Orthorhombic Hf3NbCN3 from first principles

Hf3NbCN3 was derived from Hf3ZrCN3 (Immm; itself made from HfN by substitution) by replacing Zr by Nb.

The geometry is from r2SCAN (our DFT code, 500 eV cutoff) under symmetry constraints. Values from PBEsol (our DFT code) follow a separate relaxation.

Computing times, on virtual CPUs of a shared AMD EPYC server
Method | k-points | One run
r2SCAN (our DFT code) | 11×11×11 | 2.4 min on 1 CPU
PBEsol (our DFT code) | 11×11×11 | 1.7 min on 1 CPU
r2SCAN+SOC (our DFT code) | 11×11×11 | 72 s on 4 CPUs
HSE06 (our DFT code) | 9×9×9 | 1.9 min on 12 CPUs
RPA@r2SCAN (VASP) | n/a | not given
PBEsol+DMFT (w2dynamics) | 8×8×8 | not given
One run is the wall time to compute the 8-atom cell from scratch, at fixed geometry with those k-points, plus any analysis of its bands, orbitals and charges, which differs between methods. The RPA's time for a cell covers about twenty starts of its program, on the primitive cell and several k-meshes, which count as one run. DMFT's k-points and times are for primitive cells, which can have fewer atoms, and one run covers its bands and all the iterations of its loop.

The formation energy's elemental references include diamond-cubic C. The resistivity is only the part that phonons cause in a perfect, ordered crystal, by the Boltzmann equation with harmonic phonons and no thermal expansion. In tests, half of 74 compounds measured 1.1 to 2 times r2SCAN's value, or 1.2 to 2.1 times PBEsol's, in part from their defects. A quarter measured more, carbides often several times as much, and a few about a third less than was computed. Spin-orbit coupling is left out, and can matter with Hf: in tests with Ta, W, Re, Ir and Pt, leaving it out put the resistivity 4 to 36% low. The mean over directions is the inverse of the mean conductivity, and is near a polycrystal's value.

{"space_group": "Immm (No. 71)", "abc_angstrom": [4.498, 4.537, 9.08], "angles": [90, 90, 90], "sites": [["C", "2b", 0.5, 0, 0], ["N", "4i", 0, 0, 0.2553], ["N", "2d", 0, 0.5, 0], ["Nb", "2a", 0, 0, 0], ["Hf", "4j", 0.5, 0, 0.2463], ["Hf", "2c", 0, 0, 0.5]]}

Method | Formation energy (eV/atom) | Volume per atom (Å³) | Resistivity from phonons at 300 K (mean over directions), in μΩ cm | Bulk modulus (GPa)
r2SCAN | −1.580 | 11.58 | 25.9 | n/a
PBEsol | −1.546 | 11.37 | 17.9 | 286

It has no band gap in r2SCAN, and the states at the Fermi level are mainly Hf d and Nb d. It has none in HSE06 either. Dynamical mean-field theory (PBEsol+DMFT in w2dynamics; U = 3.1 eV and J = 0.48 eV on Nb d; a static U of 6 eV on N p) describes the paramagnet at 600 K. Such results depend on U and J, and some true Mott insulators stay metals. The paramagnet is a Fermi liquid. It has a mass enhancement of 1.1 and no large unscreened d moment.

At 0 K, r2SCAN finds no imaginary vibration in a supercell of 512 atoms. The RPA's numerical error is about 5 meV per atom in a crystal with a clear gap and 15 in one without, or at times three times that, so it doesn't resolve smaller differences. In RPA@r2SCAN (VASP), at the r2SCAN geometry, this crystal's formation energy from the elements is −1.483 eV/atom.